Relaxed structures: Li3Hg

In Li3Hg, every Hg atom was replaced by Cd, In or Au. Each began in the structure of Li3Hg, and the atoms and the lattice relaxed within its symmetry.

Li3Hg (Fm-3m), relaxed in PBEsol (VASP) (doubtful):
{"group": "Fm-3m", "cell": {"a": 6.446}, "sites": [["Hg", "4a", 0, 0, 0], ["Li", "4b", 0, 0, 0.5], ["Li", "8c", 0.25, 0.25, 0.25]]}

Li3In (Fm-3m), relaxed in PBEsol (VASP) (doubtful):
{"group": "Fm-3m", "cell": {"a": 6.569}, "sites": [["In", "4a", 0, 0, 0], ["Li", "4b", 0, 0, 0.5], ["Li", "8c", 0.25, 0.25, 0.25]]}

Li3In (Fm-3m), held on the lattice of Li3Hg, relaxed in PBEsol (VASP) (doubtful):
{"group": "Fm-3m", "cell": {"a": 6.446}, "sites": [["In", "4a", 0, 0, 0], ["Li", "4b", 0, 0, 0.5], ["Li", "8c", 0.25, 0.25, 0.25]]}
